Relaxed structures: HfTi4N4

Films of HfTi4N4 with (001) faces were cut to different thicknesses. Each has the bulk's composition, and bare surfaces. Indices refer to the conventional cell of the ordered crystal (I4/m). The in-plane lattice was held at the bulk's, and all atoms relaxed.

HfTi4N4 (I4/m), relaxed in PBEsol:
{"group": "I4/m", "cell": {"a": 6.788, "c": 4.198}, "sites": [["Hf", "2a", 0, 0, 0], ["N", "8h", 0.1034, 0.6946, 0], ["Ti", "8h", 0.1077, 0.6839, 0.5]]}

HfTi4N4 (I4/m), relaxed in r2SCAN+SOC:
{"group": "I4/m", "cell": {"a": 6.833, "c": 4.221}, "sites": [["Hf", "2a", 0, 0, 0], ["N", "8h", 0.1027, 0.6951, 0], ["Ti", "8h", 0.1068, 0.6849, 0.5]]}

The (001) surface of HfTi4N4 (I4/m), 4.2 Å film, relaxed in r2SCAN:
18
Lattice="6.8349 0 0 0 6.8349 0 0 0 15.0992" pbc="T T F"
N 4.144 1.324 6.373
N 1.324 2.691 6.373
N 5.511 4.144 6.373
N 2.691 5.511 6.373
Hf 3.417 3.417 6.465
Ti 2.182 0.734 6.605
Ti 6.1 2.182 6.605
Ti 0.734 4.653 6.605
Ti 4.653 6.1 6.605
Ti 4.152 1.236 8.494
Ti 1.236 2.683 8.494
Ti 5.599 4.152 8.494
Ti 2.683 5.599 8.494
Hf 0 0 8.634
N 2.094 0.726 8.726
N 6.109 2.094 8.726
N 0.726 4.741 8.726
N 4.741 6.109 8.726

The (001) surface of HfTi4N4 (I4/m), 4.2 Å film, relaxed in PBEsol:
18
Lattice="6.788 0 0 0 6.788 0 0 0 15.0992" pbc="T T F"
N 4.12 1.309 6.383
N 1.309 2.668 6.383
N 5.479 4.12 6.383
N 2.668 5.479 6.383
Hf 3.394 3.394 6.472
Ti 2.168 0.734 6.61
Ti 6.054 2.168 6.61
Ti 0.734 4.62 6.61
Ti 4.62 6.054 6.61
Ti 4.128 1.226 8.489
Ti 1.226 2.66 8.489
Ti 5.562 4.128 8.489
Ti 2.66 5.562 8.489
Hf 0 0 8.627
N 2.085 0.726 8.717
N 6.062 2.085 8.717
N 0.726 4.703 8.717
N 4.703 6.062 8.717

The (001) surface of HfTi4N4 (I4/m), 4.2 Å film, relaxed in r2SCAN+SOC:
18
Lattice="6.8329 0 0 0 6.8329 0 0 0 15.0992" pbc="T T F"
N 4.142 1.324 6.373
N 1.324 2.691 6.373
N 5.509 4.142 6.373
N 2.691 5.509 6.373
Hf 3.416 3.416 6.465
Ti 2.18 0.734 6.604
Ti 6.099 2.18 6.604
Ti 0.734 4.653 6.604
Ti 4.653 6.099 6.604
Ti 4.151 1.237 8.495
Ti 1.237 2.682 8.495
Ti 5.596 4.151 8.495
Ti 2.682 5.596 8.495
Hf 0 0 8.634
N 2.093 0.726 8.726
N 6.107 2.093 8.726
N 0.726 4.74 8.726
N 4.74 6.107 8.726

The (001) surface of HfTi4N4 (I4/m), 6.3 Å film, relaxed in r2SCAN:
27
Lattice="6.8349 0 0 0 6.8349 0 0 0 17.1983" pbc="T T F"
N 4.164 1.324 6.38
N 1.324 2.671 6.38
Hf 3.417 3.417 6.424
N 5.511 4.164 6.38
N 2.671 5.511 6.38
Ti 2.202 0.781 6.608
Ti 6.054 2.202 6.608
Ti 0.781 4.633 6.608
Ti 4.633 6.054 6.608
Hf 0 0 8.599
N 2.096 0.668 8.599
Ti 4.111 1.369 8.599
N 6.167 2.096 8.599
Ti 1.369 2.724 8.599
Ti 5.466 4.111 8.599
N 0.668 4.739 8.599
Ti 2.724 5.466 8.599
N 4.739 6.167 8.599
Ti 2.202 0.781 10.591
Ti 6.054 2.202 10.591
Ti 0.781 4.633 10.591
Ti 4.633 6.054 10.591
N 4.164 1.324 10.819
N 1.324 2.671 10.819
Hf 3.417 3.417 10.774
N 5.511 4.164 10.819
N 2.671 5.511 10.819

The (001) surface of HfTi4N4 (I4/m), 6.3 Å film, relaxed in PBEsol:
27
Lattice="6.788 0 0 0 6.788 0 0 0 17.1983" pbc="T T F"
N 4.136 1.314 6.395
N 1.314 2.652 6.395
Hf 3.394 3.394 6.45
N 5.474 4.136 6.395
N 2.652 5.474 6.395
Ti 2.185 0.771 6.619
Ti 6.017 2.185 6.619
Ti 0.771 4.603 6.619
Ti 4.603 6.017 6.619
Hf 0 0 8.599
N 2.088 0.677 8.599
Ti 4.097 1.336 8.599
N 6.111 2.088 8.599
Ti 1.336 2.691 8.599
Ti 5.453 4.097 8.599
N 0.677 4.7 8.599
Ti 2.691 5.453 8.599
N 4.7 6.111 8.599
Ti 2.185 0.771 10.58
Ti 6.017 2.185 10.58
Ti 0.771 4.603 10.58
Ti 4.603 6.017 10.58
Hf 3.394 3.394 10.749
N 4.136 1.314 10.804
N 1.314 2.652 10.804
N 5.474 4.136 10.804
N 2.652 5.474 10.804

The (001) surface of HfTi4N4 (I4/m), 6.3 Å film, relaxed in r2SCAN+SOC:
27
Lattice="6.8329 0 0 0 6.8329 0 0 0 17.1983" pbc="T T F"
N 4.162 1.325 6.38
N 1.325 2.671 6.38
Hf 3.416 3.416 6.425
N 5.508 4.162 6.38
N 2.671 5.508 6.38
Ti 2.2 0.78 6.608
Ti 6.053 2.2 6.608
Ti 0.78 4.633 6.608
Ti 4.633 6.053 6.608
Hf 0 0 8.599
N 2.095 0.669 8.599
Ti 4.11 1.369 8.599
N 6.164 2.095 8.599
Ti 1.369 2.723 8.599
Ti 5.464 4.11 8.599
N 0.669 4.738 8.599
Ti 2.723 5.464 8.599
N 4.738 6.164 8.599
Ti 2.2 0.78 10.591
Ti 6.053 2.2 10.591
Ti 0.78 4.633 10.591
Ti 4.633 6.053 10.591
N 4.162 1.325 10.818
N 1.325 2.671 10.818
Hf 3.416 3.416 10.773
N 5.508 4.162 10.818
N 2.671 5.508 10.818

The (001) surface of HfTi4N4 (I4/m), 8.4 Å film, relaxed in r2SCAN:
36
Lattice="6.8349 0 0 0 6.8349 0 0 0 19.2975" pbc="T T F"
N 4.148 1.328 6.398
N 1.328 2.687 6.398
N 5.507 4.148 6.398
N 2.687 5.507 6.398
Hf 3.417 3.417 6.531
Ti 2.186 0.764 6.594
Ti 6.071 2.186 6.594
Ti 0.764 4.648 6.594
Ti 4.648 6.071 6.594
Hf 0 0 8.598
N 2.089 0.69 8.589
Ti 4.144 1.288 8.615
N 6.145 2.089 8.589
Ti 1.288 2.691 8.615
Ti 5.547 4.144 8.615
N 0.69 4.746 8.589
Ti 2.691 5.547 8.615
N 4.746 6.145 8.589
Ti 2.13 0.727 10.682
N 4.107 1.329 10.708
Ti 6.108 2.13 10.682
N 1.329 2.728 10.708
Hf 3.417 3.417 10.699
N 5.506 4.107 10.708
Ti 0.727 4.705 10.682
N 2.728 5.506 10.708
Ti 4.705 6.108 10.682
Ti 4.182 1.231 12.703
Ti 1.231 2.653 12.703
Ti 5.604 4.182 12.703
Ti 2.653 5.604 12.703
Hf 0 0 12.767
N 2.09 0.731 12.899
N 6.104 2.09 12.899
N 0.731 4.745 12.899
N 4.745 6.104 12.899

The (001) surface of HfTi4N4 (I4/m), 8.4 Å film, relaxed in PBEsol:
36
Lattice="6.788 0 0 0 6.788 0 0 0 19.2975" pbc="T T F"
N 4.124 1.315 6.413
N 1.315 2.664 6.413
N 5.473 4.124 6.413
N 2.664 5.473 6.413
Hf 3.394 3.394 6.542
Ti 2.174 0.759 6.61
Ti 6.029 2.174 6.61
Ti 0.759 4.614 6.61
Ti 4.614 6.029 6.61
Hf 0 0 8.6
N 2.078 0.693 8.599
Ti 4.122 1.27 8.617
N 6.095 2.078 8.599
Ti 1.27 2.666 8.617
Ti 5.518 4.122 8.617
N 0.693 4.71 8.599
Ti 2.666 5.518 8.617
N 4.71 6.095 8.599
Ti 2.124 0.728 10.68
N 4.087 1.316 10.698
Ti 6.061 2.124 10.68
N 1.316 2.701 10.698
Hf 3.394 3.394 10.698
N 5.472 4.087 10.698
Ti 0.728 4.664 10.68
N 2.701 5.472 10.698
Ti 4.664 6.061 10.68
Ti 4.153 1.22 12.687
Ti 1.22 2.635 12.687
Ti 5.568 4.153 12.687
Ti 2.635 5.568 12.687
Hf 0 0 12.755
N 2.079 0.73 12.884
N 6.058 2.079 12.884
N 0.73 4.709 12.884
N 4.709 6.058 12.884

The (001) surface of HfTi4N4 (I4/m), 8.4 Å film, relaxed in r2SCAN+SOC:
36
Lattice="6.8329 0 0 0 6.8329 0 0 0 19.2975" pbc="T T F"
N 4.147 1.328 6.397
N 1.328 2.686 6.397
N 5.505 4.147 6.397
N 2.686 5.505 6.397
Hf 3.416 3.416 6.53
Ti 2.185 0.763 6.593
Ti 6.07 2.185 6.593
Ti 0.763 4.648 6.593
Ti 4.648 6.07 6.593
Hf 0 0 8.597
N 2.088 0.69 8.589
Ti 4.143 1.288 8.615
N 6.143 2.088 8.589
Ti 1.288 2.69 8.615
Ti 5.545 4.143 8.615
N 0.69 4.745 8.589
Ti 2.69 5.545 8.615
N 4.745 6.143 8.589
Ti 2.128 0.726 10.682
N 4.106 1.329 10.708
Ti 6.107 2.128 10.682
N 1.329 2.727 10.708
Hf 3.416 3.416 10.7
N 5.504 4.106 10.708
Ti 0.726 4.704 10.682
N 2.727 5.504 10.708
Ti 4.704 6.107 10.682
Ti 4.18 1.231 12.704
Ti 1.231 2.653 12.704
Ti 5.602 4.18 12.704
Ti 2.653 5.602 12.704
Hf 0 0 12.767
N 2.089 0.73 12.9
N 6.103 2.089 12.9
N 0.73 4.744 12.9
N 4.744 6.103 12.9
